Relaxed structures from a DFT study of Bi on Zr's site in HfZrO4 (Cmmm)

They can include metastable forms and reference structures, such as a clean host or a free molecule. Learned potentials proposed many of the starting structures, and made any amorphous part.

A periodic cell (BiHf12O48Zr11, charge +1), relaxed in DD-RSH-CAM:
72
Lattice="6.855 -6.8707 0 -6.855 -6.8707 0 0 0 -9.7154" pbc="T T T"
O -4.755 -6.872 -9.688
O -2.097 -6.873 -9.687
Hf 0.034 -6.871 -9.712
Hf 6.825 -6.871 -9.713
O -0.007 -12.417 -8.1
Zr 0.002 -10.307 -8.099
O -3.426 -8.952 -8.099
O 3.429 -8.994 -8.1
O 0.01 -8.197 -8.1
Bi -3.426 -6.872 -8.103
Zr 3.429 -6.873 -8.099
O 0.009 -5.547 -8.1
O -3.425 -4.793 -8.099
O 3.43 -4.75 -8.1
Zr 0.001 -3.435 -8.1
O -0.006 -1.327 -8.099
O -1.331 -10.31 -6.48
O 1.334 -10.305 -6.48
Hf 3.429 -10.289 -6.459
O -4.753 -6.872 -6.513
O -2.099 -6.873 -6.512
Hf 0.033 -6.871 -6.486
O 2.108 -6.872 -6.48
O 4.75 -6.872 -6.48
Hf 6.825 -6.871 -6.487
Hf 3.429 -3.457 -6.459
O -1.331 -3.433 -6.48
O 1.334 -3.44 -6.481
O 0.012 -12.421 -4.864
Zr 0.002 -10.307 -4.862
O -3.427 -8.969 -4.863
O 3.429 -8.981 -4.859
O -0.008 -8.194 -4.864
Zr 3.429 -6.872 -4.855
O -0.009 -5.55 -4.864
O -3.426 -4.775 -4.864
O 3.43 -4.763 -4.859
Zr 0.002 -3.437 -4.862
O 0.013 -1.323 -4.864
Zr -3.426 -6.873 -4.832
Hf -3.426 -10.301 -3.242
O -1.329 -10.307 -3.242
O 1.333 -10.307 -3.242
O -4.743 -6.872 -3.241
O -2.108 -6.873 -3.242
Hf 0.017 -6.872 -3.241
O 2.101 -6.872 -3.242
O 4.757 -6.873 -3.242
Hf 6.842 -6.872 -3.242
Hf -3.425 -3.445 -3.243
O -1.329 -3.436 -3.242
O 1.332 -3.437 -3.242
Zr -3.425 -6.872 -1.65
O 0.011 -12.421 -1.62
Zr 0.001 -10.307 -1.622
O -3.425 -8.969 -1.621
O 3.428 -8.982 -1.625
O -0.008 -8.194 -1.62
Zr 3.429 -6.872 -1.629
O -0.009 -5.55 -1.62
O -3.425 -4.774 -1.621
O 3.429 -4.762 -1.625
Zr 0.002 -3.437 -1.621
O 0.012 -1.323 -1.62
O -1.331 -10.31 -0.004
O 1.334 -10.305 -0.004
Hf 3.429 -10.29 -0.023
O 2.108 -6.872 -0.004
O 4.75 -6.873 -0.004
Hf 3.429 -3.455 -0.024
O -1.331 -3.433 -0.004
O 1.335 -3.44 -0.004

A periodic cell (BiHf12O48Zr11, charge -1), relaxed in DD-RSH-CAM:
72
Lattice="6.855 -6.8707 0 -6.855 -6.8707 0 0 0 -9.7154" pbc="T T T"
O 0.025 -12.411 -8.096
Zr 0.009 -10.3 -8.095
O -3.415 -9.131 -8.094
O 3.436 -8.928 -8.095
O -0.011 -8.189 -8.094
Bi -3.419 -6.867 -8.094
Zr 3.437 -6.867 -8.096
O -0.004 -5.539 -8.096
O 3.437 -4.804 -8.096
O -3.418 -4.604 -8.095
Zr 0.008 -3.429 -8.095
O 0.027 -1.318 -8.096
Hf -0.003 -13.735 -6.46
O -1.315 -10.323 -6.474
O 1.333 -10.281 -6.474
Hf 3.437 -10.264 -6.473
Hf 0.023 -6.862 -6.461
O 2.116 -6.864 -6.47
O 4.758 -6.865 -6.471
Hf 3.436 -3.474 -6.471
O -1.315 -3.411 -6.474
O 1.334 -3.449 -6.474
O -4.838 -6.866 -6.283
O -2 -6.855 -6.289
Zr 0.008 -10.301 -4.853
O -3.414 -8.998 -4.866
O -3.42 -4.732 -4.863
Zr 0.008 -3.43 -4.854
O -0.045 -12.398 -4.843
O 3.437 -8.957 -4.836
O 0.057 -8.202 -4.846
Zr -3.418 -6.864 -4.842
Zr 3.437 -6.866 -4.846
O 0.063 -5.528 -4.842
O 3.436 -4.775 -4.832
O -0.046 -1.332 -4.843
Hf -3.419 -10.29 -3.238
O -1.321 -10.269 -3.237
O 1.339 -10.327 -3.239
Hf -6.847 -6.865 -3.238
O -4.767 -6.866 -3.239
O -2.071 -6.867 -3.237
Hf 0.008 -6.865 -3.238
O 2.11 -6.87 -3.239
O 4.763 -6.867 -3.237
O -1.321 -3.459 -3.237
Hf -3.418 -3.438 -3.238
O 1.339 -3.397 -3.238
O -0.045 -12.397 -1.633
Zr 0.01 -10.3 -1.623
O -3.418 -8.998 -1.611
O 3.436 -8.957 -1.64
O 0.062 -8.202 -1.631
Zr -3.42 -6.864 -1.629
Zr 3.436 -6.866 -1.63
O 0.065 -5.528 -1.633
O 3.435 -4.774 -1.642
O -3.421 -4.731 -1.612
Zr 0.009 -3.43 -1.622
O -0.045 -1.333 -1.633
O -4.841 -6.865 -0.195
O -1.998 -6.861 -0.19
Hf -0.004 -13.735 -0.016
O -1.314 -10.321 -0.002
O 1.333 -10.281 -0.001
Hf 3.437 -10.264 -0.002
Hf 0.021 -6.863 -0.014
O 2.116 -6.865 -0.005
O 4.757 -6.865 -0.005
Hf 3.436 -3.471 -0.005
O -1.315 -3.411 -0.002
O 1.334 -3.448 -0.001

A periodic cell (BiHf12O48Zr11, net moment 1 μB), relaxed in DD-RSH-CAM:
72
Lattice="6.855 -6.8707 0 -6.855 -6.8707 0 0 0 -9.7154" pbc="T T T"
O 0.015 -12.411 -8.097
Zr 0.009 -10.3 -8.096
O -3.418 -9.042 -8.096
O 3.437 -8.956 -8.096
O 0.003 -8.19 -8.096
Bi -3.418 -6.866 -8.097
Zr 3.437 -6.865 -8.096
O 0.003 -5.54 -8.096
O 3.437 -4.774 -8.097
O -3.417 -4.689 -8.096
Zr 0.009 -3.43 -8.097
O 0.016 -1.319 -8.096
O -1.319 -10.312 -6.476
O 1.338 -10.289 -6.476
Hf 3.437 -10.27 -6.464
Hf 0.034 -6.865 -6.472
O 2.117 -6.865 -6.474
O 4.758 -6.865 -6.474
Hf 6.84 -6.865 -6.472
Hf 3.437 -3.461 -6.464
O -1.319 -3.418 -6.476
O 1.338 -3.441 -6.476
O -4.794 -6.864 -6.392
O -2.042 -6.865 -6.391
O -0.013 -12.406 -4.852
Zr 0.009 -10.3 -4.857
O -3.418 -8.98 -4.864
O 0.032 -8.195 -4.853
O 0.032 -5.535 -4.853
O -3.418 -4.749 -4.864
Zr 0.009 -3.43 -4.857
O -0.013 -1.324 -4.853
O 3.437 -8.965 -4.845
Zr -3.417 -6.865 -4.835
Zr 3.437 -6.865 -4.85
O 3.437 -4.764 -4.845
Hf 0.001 -13.736 -3.238
Hf -3.418 -10.29 -3.238
O -1.321 -10.284 -3.239
O 1.34 -10.316 -3.239
O -4.753 -6.865 -3.239
O -2.083 -6.865 -3.239
Hf 0.018 -6.865 -3.238
O 2.111 -6.865 -3.239
O 4.763 -6.865 -3.238
Hf -3.418 -3.44 -3.238
O -1.321 -3.445 -3.239
O 1.34 -3.413 -3.239
O -0.013 -12.406 -1.625
Zr 0.01 -10.3 -1.62
O -3.418 -8.98 -1.614
O 3.437 -8.965 -1.633
O 0.032 -8.195 -1.625
Zr -3.419 -6.865 -1.642
Zr 3.437 -6.865 -1.627
O 0.032 -5.535 -1.625
O 3.437 -4.764 -1.633
O -3.418 -4.75 -1.614
Zr 0.01 -3.429 -1.62
O -0.013 -1.324 -1.625
O -4.794 -6.865 -0.087
O -2.042 -6.865 -0.087
O -1.319 -10.312 -0.001
O 1.338 -10.289 -0.001
Hf 3.437 -10.27 -0.013
Hf 0.033 -6.865 -0.005
O 2.117 -6.865 -0.003
O 4.757 -6.865 -0.003
Hf 6.841 -6.865 -0.005
Hf 3.437 -3.46 -0.013
O -1.319 -3.418 -0.002
O 1.338 -3.441 -0.001
